Relaxed structures: LuH2O2Cl

In LuH2O2Cl, one Cl atom in 8 was replaced by S or Br. All runs used one cell of 48 atoms, in which the atoms and the lattice relaxed.

LuH2O2Cl (Pnma), relaxed in HSE06:
{"group": "Pnma", "cell": {"a": 12.784, "b": 3.519, "c": 6.238}, "sites": [["Cl", "4c", 0.2089, 0.25, 0.3819], ["H", "4c", 0.1165, 0.75, 0.6856], ["H", "4c", 0.1512, 0.25, 0.956], ["Lu", "4c", 0.0515, 0.75, 0.2499], ["O", "4c", 0.0461, 0.75, 0.6297], ["O", "4c", 0.0791, 0.25, 0.0015]]}

LuH2O2Cl (Pnma), relaxed in PBEsol:
{"group": "Pnma", "cell": {"a": 12.478, "b": 3.476, "c": 6.16}, "sites": [["Cl", "4c", 0.2138, 0.25, 0.3812], ["H", "4c", 0.1213, 0.75, 0.6908], ["H", "4c", 0.1556, 0.25, 0.9554], ["Lu", "4c", 0.0525, 0.75, 0.25], ["O", "4c", 0.0485, 0.75, 0.6292], ["O", "4c", 0.0803, 0.25, 0.0016]]}

LuH2O2Cl (Pnma), relaxed in r2SCAN:
{"group": "Pnma", "cell": {"a": 12.682, "b": 3.501, "c": 6.197}, "sites": [["Cl", "4c", 0.2107, 0.25, 0.3834], ["H", "4c", 0.1172, 0.75, 0.6889], ["H", "4c", 0.1523, 0.25, 0.9539], ["Lu", "4c", 0.0525, 0.75, 0.2499], ["O", "4c", 0.0465, 0.75, 0.63], ["O", "4c", 0.0795, 0.25, 0.0006]]}

S substituting for Cl in LuH2O2Cl (Pnma), 1 in 8, spin-polarized, relaxed in HSE06:
48
Lattice="0 7.043 0 -0.0188 -3.5215 -6.2322 -12.831 0 -0.0374" pbc="T T T"
H -1.957 -2.641 -5.971
H -1.966 0.88 -5.975
Cl -3.746 -0.881 -5.496
Cl -3.746 2.642 -5.496
O -7.019 -0.872 -5.412
O -7.019 2.633 -5.412
H -7.915 -0.896 -5.055
H -7.915 2.657 -5.055
Lu -12.183 -2.641 -4.739
Lu -12.206 0.88 -4.734
Lu -5.759 0.88 -4.666
Lu -5.757 4.402 -4.67
H -1.506 -0.89 -4.289
H -1.506 2.651 -4.289
Cl -10.156 -0.869 -3.929
O -0.606 -0.884 -3.941
Cl -10.156 2.629 -3.929
O -0.606 2.645 -3.941
H -8.346 0.88 -3.363
H -8.358 4.402 -3.445
O -5.405 -0.889 -3.128
O -7.419 0.88 -3.098
O -5.405 2.649 -3.128
O -7.454 4.402 -3.111
H -4.482 -0.893 -2.848
H -4.482 2.653 -2.848
O -12.255 0.88 -2.37
Cl -2.684 0.88 -2.389
O -12.256 4.402 -2.366
Cl -2.687 4.402 -2.389
H -11.357 0.88 -2.017
H -11.368 4.402 -1.982
Lu -0.673 -0.88 -1.574
Lu -0.673 2.641 -1.574
Lu -7.067 2.639 -1.541
Lu -7.067 6.165 -1.541
H -4.911 4.402 -1.152
H -4.914 0.88 -1.142
O -5.812 0.88 -0.789
S -9.136 4.402 -0.845
O -5.811 4.402 -0.803
Cl -9.071 0.88 -0.739
H -10.914 2.683 -0.342
H -10.914 6.12 -0.342
O -1.016 0.88 -0.024
O -11.834 2.635 -0.047
O -1.025 4.402 -0.024
O -11.834 6.168 -0.047

S substituting for Cl in LuH2O2Cl (Pnma), 1 in 8, spin-polarized, relaxed in PBEsol:
48
Lattice="0 6.9654 0 -0.0332 -3.4827 -6.1443 -12.4989 0 -0.0674" pbc="T T T"
H -1.969 -2.612 -5.881
H -1.99 0.871 -5.89
Cl -3.6 -0.872 -5.427
Cl -3.6 2.613 -5.427
O -6.879 -0.87 -5.334
O -6.879 2.612 -5.334
H -7.789 -0.875 -4.959
H -7.789 2.616 -4.959
Lu -11.853 -2.612 -4.718
Lu -11.889 0.871 -4.709
Lu -5.611 0.871 -4.605
Lu -5.607 4.353 -4.607
H -1.534 -0.884 -4.269
H -1.534 2.626 -4.269
Cl -9.836 -0.851 -3.915
O -0.625 -0.877 -3.893
Cl -9.836 2.592 -3.915
O -0.625 2.619 -3.893
H -8.229 4.353 -3.407
H -8.198 0.871 -3.325
O -5.262 -0.884 -3.089
O -7.254 0.871 -3.056
O -5.262 2.625 -3.089
O -7.311 4.353 -3.057
H -4.322 -0.89 -2.804
H -4.322 2.631 -2.804
O -11.911 0.871 -2.378
Cl -2.683 0.871 -2.363
O -11.906 4.353 -2.378
Cl -2.686 4.353 -2.366
H -11.007 0.871 -1.991
H -11.007 4.353 -1.961
Lu -0.67 -0.873 -1.562
Lu -0.67 2.614 -1.562
Lu -6.906 2.607 -1.513
Lu -6.906 6.1 -1.513
H -4.728 0.871 -1.167
H -4.73 4.353 -1.175
S -8.943 4.353 -0.877
O -5.632 0.871 -0.778
O -5.638 4.353 -0.795
Cl -8.91 0.871 -0.74
H -10.571 2.682 -0.397
H -10.571 6.025 -0.397
O -11.505 2.611 -0.09
O -11.505 6.096 -0.09
O -1 0.871 -0.033
O -1.017 4.353 -0.033

S substituting for Cl in LuH2O2Cl (Pnma), 1 in 8, spin-polarized, relaxed in r2SCAN:
48
Lattice="0 7.0147 0 -0.019 -3.5074 -6.1805 -12.7206 0 -0.0378" pbc="T T T"
H -1.955 -2.631 -5.899
H -1.965 0.877 -5.902
Cl -3.691 -0.877 -5.471
Cl -3.691 2.631 -5.471
O -6.961 -0.87 -5.364
O -6.961 2.624 -5.364
H -7.855 -0.891 -4.992
H -7.855 2.645 -4.992
Lu -12.063 -2.631 -4.7
Lu -12.086 0.877 -4.694
Lu -5.694 0.877 -4.629
Lu -5.69 4.384 -4.632
H -1.502 -0.886 -4.275
H -1.502 2.64 -4.275
Cl -10.044 -0.864 -3.882
O -0.604 -0.881 -3.91
Cl -10.044 2.618 -3.882
O -0.604 2.634 -3.91
H -8.291 0.877 -3.356
H -8.302 4.384 -3.439
O -5.352 -0.884 -3.097
O -7.364 0.877 -3.08
O -5.352 2.638 -3.097
O -7.398 4.384 -3.094
H -4.43 -0.888 -2.803
H -4.43 2.641 -2.803
Cl -2.685 0.877 -2.389
Cl -2.687 4.384 -2.388
O -12.145 0.877 -2.346
O -12.146 4.384 -2.342
H -11.252 0.877 -1.973
H -11.261 4.384 -1.942
Lu -0.684 -0.877 -1.56
Lu -0.684 2.631 -1.56
Lu -7.023 2.628 -1.528
Lu -7.023 6.14 -1.528
H -4.864 0.877 -1.158
H -4.861 4.384 -1.167
O -5.758 0.877 -0.787
S -9.071 4.384 -0.832
O -5.758 4.384 -0.802
Cl -9.02 0.877 -0.717
H -10.806 2.677 -0.355
H -10.806 6.092 -0.355
O -11.727 2.624 -0.052
O -11.727 6.145 -0.052
O -1.015 0.877 -0.016
O -1.024 4.384 -0.016

Br substituting for Cl in LuH2O2Cl (Pnma), 1 in 8, relaxed in HSE06:
48
Lattice="0 7.0465 0 0.0135 -3.5233 -6.2504 -12.9071 0 0.0274" pbc="T T T"
O -11.917 -0.902 -6.199
O -11.917 2.664 -6.199
H -1.956 -2.642 -5.976
H -1.938 0.881 -5.97
Cl -3.744 -0.879 -5.5
Cl -3.744 2.641 -5.5
O -6.99 -0.888 -5.44
O -6.99 2.65 -5.44
H -7.894 -0.892 -5.104
H -7.894 2.654 -5.104
Lu -5.75 -2.642 -4.68
Lu -5.756 0.881 -4.69
Lu -12.257 0.881 -4.649
Lu -12.274 4.404 -4.641
H -1.507 -0.872 -4.274
H -1.507 2.633 -4.274
O -0.608 -0.873 -3.923
O -0.608 2.635 -3.923
Cl -10.254 -0.886 -3.831
Cl -10.254 2.647 -3.831
H -8.358 0.881 -3.397
H -8.358 4.404 -3.392
O -5.405 -0.879 -3.133
O -7.432 0.881 -3.127
O -5.405 2.64 -3.133
O -7.435 4.404 -3.108
H -4.482 -0.876 -2.852
H -4.482 2.638 -2.852
Cl -2.698 0.881 -2.374
Cl -2.696 4.404 -2.372
O -12.337 0.881 -2.278
O -12.349 4.404 -2.274
H -11.436 0.881 -1.934
H -11.444 4.404 -1.935
Lu -7.064 -0.868 -1.566
Lu -7.064 2.629 -1.566
Lu -0.679 2.64 -1.552
Lu -0.679 6.168 -1.552
H -4.913 0.881 -1.152
H -4.934 4.404 -1.153
O -5.817 0.881 -0.812
O -5.836 4.404 -0.809
Cl -9.07 0.881 -0.743
Br -9.226 4.404 -0.682
H -11.006 2.631 -0.226
H -11.006 6.177 -0.226
O -1.045 0.881 0
O -1.029 4.404 -0.002

Br substituting for Cl in LuH2O2Cl (Pnma), 1 in 8, relaxed in PBEsol:
48
Lattice="0 6.9667 0 0.0137 -3.4833 -6.1654 -12.5635 0 0.0282" pbc="T T T"
O -11.579 -0.896 -6.111
O -11.579 2.638 -6.111
H -1.963 -2.613 -5.884
H -1.939 0.871 -5.88
O -6.839 -0.881 -5.368
Cl -3.579 -0.867 -5.427
O -6.839 2.622 -5.368
Cl -3.579 2.609 -5.427
H -7.75 -0.885 -4.999
H -7.75 2.626 -4.999
Lu -5.584 -2.613 -4.616
Lu -11.906 0.871 -4.586
Lu -5.593 0.871 -4.627
Lu -11.932 4.354 -4.573
H -1.524 -0.857 -4.251
H -1.524 2.599 -4.251
O -0.618 -0.859 -3.867
O -0.618 2.601 -3.867
Cl -9.901 -0.878 -3.778
Cl -9.901 2.62 -3.778
H -8.202 0.871 -3.355
H -8.196 4.354 -3.357
O -5.247 -0.867 -3.092
O -7.258 0.871 -3.084
O -5.247 2.608 -3.092
O -7.257 4.354 -3.068
H -4.307 -0.864 -2.806
H -4.307 2.605 -2.806
Cl -2.692 0.871 -2.342
Cl -2.688 4.354 -2.345
O -11.972 0.871 -2.248
O -11.991 4.354 -2.245
H -11.063 0.871 -1.872
H -11.077 4.354 -1.875
Lu -6.895 -0.858 -1.545
Lu -6.895 2.6 -1.545
Lu -0.674 2.608 -1.53
Lu -0.674 6.1 -1.53
H -4.726 0.871 -1.171
H -4.743 4.354 -1.17
O -5.637 0.871 -0.797
O -5.654 4.354 -0.796
Cl -8.913 0.871 -0.735
Br -9.032 4.354 -0.668
H -10.652 2.585 -0.226
H -10.652 6.123 -0.226
O -1.036 0.871 0.002
O -1.015 4.354 -0.004

Br substituting for Cl in LuH2O2Cl (Pnma), 1 in 8, relaxed in r2SCAN:
48
Lattice="0 7.018 0 0.0137 -3.509 -6.2011 -12.7838 0 0.028" pbc="T T T"
O -1.029 -2.632 -6.194
O -11.794 -0.902 -6.154
O -1.008 0.877 -6.197
O -11.794 2.656 -6.154
H -1.954 -2.632 -5.913
H -1.93 0.877 -5.903
Cl -3.686 -0.874 -5.477
Cl -3.686 2.628 -5.477
O -6.93 -0.887 -5.393
O -6.93 2.641 -5.393
H -7.831 -0.892 -5.037
H -7.831 2.646 -5.037
Lu -5.689 0.877 -4.653
Lu -5.68 -2.632 -4.642
Lu -12.117 0.877 -4.613
Lu -12.142 4.386 -4.601
H -1.499 -0.864 -4.264
H -1.499 2.619 -4.264
O -0.604 -0.867 -3.894
O -0.604 2.622 -3.894
Cl -10.122 -0.883 -3.787
Cl -10.122 2.638 -3.787
H -8.3 0.877 -3.388
H -8.295 4.386 -3.389
O -5.348 -0.875 -3.102
O -7.373 0.877 -3.108
O -5.348 2.629 -3.102
O -7.373 4.386 -3.092
H -4.426 -0.871 -2.808
H -4.426 2.626 -2.808
Cl -2.695 0.877 -2.372
Cl -2.693 4.386 -2.369
O -12.209 0.877 -2.257
O -12.225 4.386 -2.253
H -11.311 0.877 -1.894
H -11.323 4.386 -1.897
Lu -7.016 -0.865 -1.554
Lu -7.016 2.619 -1.554
Lu -0.686 2.628 -1.539
Lu -0.686 6.144 -1.539
H -4.861 0.877 -1.166
H -4.88 4.386 -1.166
O -5.762 0.877 -0.808
O -5.78 4.386 -0.806
Cl -9.022 0.877 -0.723
Br -9.156 4.386 -0.66
H -10.883 2.606 -0.239
H -10.883 6.167 -0.239
